Relaxed structures: VRh5

Films of VRh5 with (010) faces were cut to different thicknesses. Each has the bulk's composition, and bare surfaces. The in-plane lattice was held at the bulk's, and all atoms relaxed.

VRh5 (Cmmm), relaxed in PBEsol:
{"group": "Cmmm", "cell": {"a": 3.764, "b": 11.243, "c": 3.781}, "sites": [["Rh", "2c", 0, 0.5, 0.5], ["Rh", "4i", 0, 0.339, 0], ["Rh", "4j", 0, 0.1647, 0.5], ["V", "2a", 0, 0, 0]]}

The (010) surface of VRh5 (Cmmm), 5.6 Å film, relaxed in r2SCAN:
6
Lattice="3.8047 0 0 0 3.7831 0 0 0 16.7027" pbc="T T F"
Rh 0 0 6.594
Rh 1.902 1.892 6.59
Rh 1.902 0 8.351
V 0 1.892 8.351
Rh 0 0 10.109
Rh 1.902 1.892 10.113

The (010) surface of VRh5 (Cmmm), 5.6 Å film, relaxed in PBEsol:
6
Lattice="3.7806 0 0 0 3.7643 0 0 0 16.7027" pbc="T T F"
Rh 0 0 6.596
Rh 1.89 1.882 6.593
Rh 1.89 0 8.351
V 0 1.882 8.351
Rh 0 0 10.107
Rh 1.89 1.882 10.11

The (010) surface of VRh5 (Cmmm), 11.2 Å film, relaxed in r2SCAN:
12
Lattice="3.8047 0 0 0 3.7831 0 0 0 22.3242" pbc="T T F"
Rh 0 0 6.579
Rh 1.902 1.892 6.57
V 0 1.892 8.248
Rh 1.902 0 8.363
Rh 0 0 10.166
Rh 1.902 1.892 10.202
Rh 1.902 0 12.122
Rh 0 1.892 12.158
Rh 1.902 1.892 13.961
V 0 0 14.076
Rh 0 1.892 15.745
Rh 1.902 0 15.754

The (010) surface of VRh5 (Cmmm), 11.2 Å film, relaxed in PBEsol:
12
Lattice="3.7806 0 0 0 3.7643 0 0 0 22.3242" pbc="T T F"
Rh 0 0 6.593
Rh 1.89 1.882 6.587
V 0 1.882 8.259
Rh 1.89 0 8.374
Rh 0 0 10.179
Rh 1.89 1.882 10.208
Rh 1.89 0 12.116
Rh 0 1.882 12.145
Rh 1.89 1.882 13.95
V 0 0 14.065
Rh 1.89 0 15.738
Rh 0 1.882 15.731

The (010) surface of VRh5 (Cmmm), 16.9 Å film, relaxed in r2SCAN:
18
Lattice="3.8047 0 0 0 3.7831 0 0 0 27.9456" pbc="T T F"
Rh 0 0 6.565
Rh 1.902 1.892 6.557
V 0 1.892 8.246
Rh 1.902 0 8.349
Rh 0 0 10.145
Rh 1.902 1.892 10.192
Rh 1.902 0 12.121
Rh 0 1.892 12.155
V 0 0 13.973
Rh 1.902 1.892 13.973
Rh 1.902 0 15.824
Rh 0 1.892 15.791
Rh 0 0 17.8
Rh 1.902 1.892 17.753
Rh 1.902 0 19.596
V 0 1.892 19.7
Rh 0 0 21.381
Rh 1.902 1.892 21.389

The (010) surface of VRh5 (Cmmm), 16.9 Å film, relaxed in PBEsol:
18
Lattice="3.7806 0 0 0 3.7643 0 0 0 27.9456" pbc="T T F"
Rh 0 0 6.591
Rh 1.89 1.882 6.583
V 0 1.882 8.269
Rh 1.89 0 8.372
Rh 0 0 10.168
Rh 1.89 1.882 10.211
Rh 1.89 0 12.126
Rh 0 1.882 12.154
V 0 0 13.973
Rh 1.89 1.882 13.973
Rh 1.89 0 15.82
Rh 0 1.882 15.791
Rh 1.89 1.882 17.735
Rh 0 0 17.777
Rh 1.89 0 19.574
V 0 1.882 19.677
Rh 0 0 21.355
Rh 1.89 1.882 21.362

The (010) surface of VRh5 (Cmmm), 22.5 Å film, relaxed in r2SCAN:
24
Lattice="3.8047 0 0 0 3.7831 0 0 0 33.5671" pbc="T T F"
Rh 1.902 1.892 6.545
Rh 0 0 6.554
V 0 1.892 8.238
Rh 1.902 0 8.336
Rh 0 0 10.134
Rh 1.902 1.892 10.179
Rh 1.902 0 12.109
Rh 0 1.892 12.143
V 0 0 13.963
Rh 1.902 1.892 13.961
Rh 1.902 0 15.816
Rh 0 1.892 15.773
Rh 0 0 17.794
Rh 1.902 1.892 17.751
Rh 1.902 0 19.606
V 0 1.892 19.604
Rh 0 0 21.424
Rh 1.902 1.892 21.458
Rh 1.902 0 23.388
Rh 0 1.892 23.433
Rh 1.902 1.892 25.231
V 0 0 25.329
Rh 1.902 0 27.022
Rh 0 1.892 27.013

The (010) surface of VRh5 (Cmmm), 22.5 Å film, relaxed in PBEsol:
24
Lattice="3.7806 0 0 0 3.7643 0 0 0 33.5671" pbc="T T F"
Rh 0 0 6.591
Rh 1.89 1.882 6.584
V 0 1.882 8.271
Rh 1.89 0 8.371
Rh 0 0 10.17
Rh 1.89 1.882 10.21
Rh 1.89 0 12.126
Rh 0 1.882 12.154
V 0 0 13.977
Rh 1.89 1.882 13.973
Rh 1.89 0 15.823
Rh 0 1.882 15.784
Rh 1.89 1.882 17.744
Rh 0 0 17.783
Rh 1.89 0 19.594
V 0 1.882 19.591
Rh 0 0 21.413
Rh 1.89 1.882 21.441
Rh 1.89 0 23.357
Rh 0 1.882 23.397
Rh 1.89 1.882 25.196
V 0 0 25.296
Rh 1.89 0 26.983
Rh 0 1.882 26.976
